Crystal record: SbGa2P2As (Imm2)

SbGa2P2As was derived from InGa2P2As (Imm2; itself made from GaP by substitution) by replacing In by Sb.

How was it computed?
VASP relaxed the cell in PBE, with PBE PAW potentials (P, Ga_d, As, Sb), a 450 eV cutoff, Gaussian smearing of 0.1 eV. A copy was also relaxed with the machine-learned potential PET-MAD-S 1.6 and PBEsol (GPAW).

Computing times, on virtual CPUs of a shared server
Method | k-points | One run
PBE (VASP) | 8×8×8 | not given
PBEsol (GPAW) | 8×8×8 | 3.3 min on 6 CPUs
r2SCAN (GPAW) | 8×8×8 | 11 min on 6 CPUs
PET-MAD-S 1.6 | n/a | under 1 s on 1 CPU
One run is the wall time to compute the 6-atom cell from scratch, at fixed geometry with those k-points, plus any analysis of its bands, orbitals and charges, which differs between methods.

A machine-learned potential finds that this structure, once disturbed, distorts and gains at least 99 meV per atom. The density of states is a broadened average over interpolated bands, and can be 20% or more from the value at the Fermi level itself. The formation energy's elemental references include orthorhombic P.

Where are the atoms?
The crystal is orthorhombic (Imm2). Its primitive cell in fractional coordinates:
a, b, c = 3.973, 4.047, 9.725 Å; α, β, γ = 102.01°, 78.22°, 90°
P 0.77 0.73 0.46
P 0.4137 0.0863 0.1727
Ga 0.9862 0.0138 0.0276
Ga 0.3423 0.6577 0.3154
As 0.064 0.436 0.8719
Sb 0.6738 0.3262 0.6524

What does the calculation predict?
Formation energy (eV/atom): PBE gives −0.031, PET-MAD-S 1.6 gives −0.047, PBEsol gives 0.012
Volume per atom (Å³): PBE gives 24.93, PET-MAD-S 1.6 gives 24.27, PBEsol gives 24.19
Density of states at E_F (states/eV per atom): PBE gives 0.43, PBEsol gives 0.45

It has no band gap in PBE.

What is known of its stability?
At 0 K, PET-MAD-S 1.6 finds it unstable against strain.